Relaxed structures: Al2NP

In Al2NP, one P atom in 7 was replaced by Si or Ge. All runs used one cell of 28 atoms, in which the atoms and the lattice relaxed.

Si substituting for P in Al2NP (R3m), 1 in 7, relaxed in PBE+D3(BJ) (Quantum ESPRESSO):
28
Lattice="-1.6861 -4.8941 -5.7436 -4.6488 3.227 -5.3138 4.3328 1.6319 -6.5668" pbc="T T T"
N -0.254 -1.68 -13.99
N -3.23 -0.004 -13.705
Al -0.093 -1.791 -12.086
Al 0.027 1.608 -12.065
Al -2.71 -0.192 -11.92
P 2.011 -1.544 -11.333
P -0.942 3.24 -10.872
P -0.79 -0.058 -10.8
P -3.92 1.157 -10.409
Si -4.076 -1.277 -10.305
Al 2.362 -1.616 -9.007
Al 2.345 1.612 -8.961
Al -0.609 3.224 -8.563
Al -0.649 -3.261 -8.525
Al -0.647 -0.008 -8.473
N 1.415 -0.035 -8.264
Al -3.617 1.577 -8.07
Al -3.611 -1.67 -7.984
N -1.595 1.626 -7.873
N -1.547 -1.636 -7.8
N -4.58 -0.022 -7.373
Al 1.63 -0.245 -6.376
Al -1.282 1.96 -6.009
Al -1.348 -1.499 -5.906
Al -4.431 3.252 -5.6
P 0.734 1.404 -5.108
P -2.203 0.276 -4.738
N 0.056 -0.019 -2.173

Ge substituting for P in Al2NP (R3m), 1 in 7, relaxed in PBE+D3(BJ) (Quantum ESPRESSO):
28
Lattice="-1.6862 -4.9058 -5.749 -4.6695 3.2424 -5.319 4.3353 1.6296 -6.5695" pbc="T T T"
N -0.259 -1.685 -13.991
N -3.251 -0.003 -13.705
Al -0.098 -1.778 -12.086
Al 0.012 1.628 -12.076
Al -2.774 -0.206 -11.902
P 2.009 -1.526 -11.335
P -0.963 3.255 -10.884
P -0.826 -0.041 -10.827
P -3.931 1.209 -10.429
Ge -4.109 -1.431 -10.289
Al 2.363 -1.627 -9.005
Al 2.338 1.617 -8.966
Al -0.622 3.241 -8.569
Al -0.652 -3.265 -8.527
Al -0.649 -0.013 -8.503
N 1.414 -0.035 -8.275
Al -3.635 1.591 -8.091
Al -3.608 -1.665 -7.944
N -1.597 1.621 -7.904
N -1.548 -1.633 -7.802
N -4.589 -0.012 -7.383
Al 1.629 -0.238 -6.381
Al -1.238 1.918 -6.056
Al -1.335 -1.487 -5.907
Al -4.497 3.291 -5.608
P 0.756 1.417 -5.105
P -2.217 0.29 -4.744
N 0.053 -0.014 -2.177
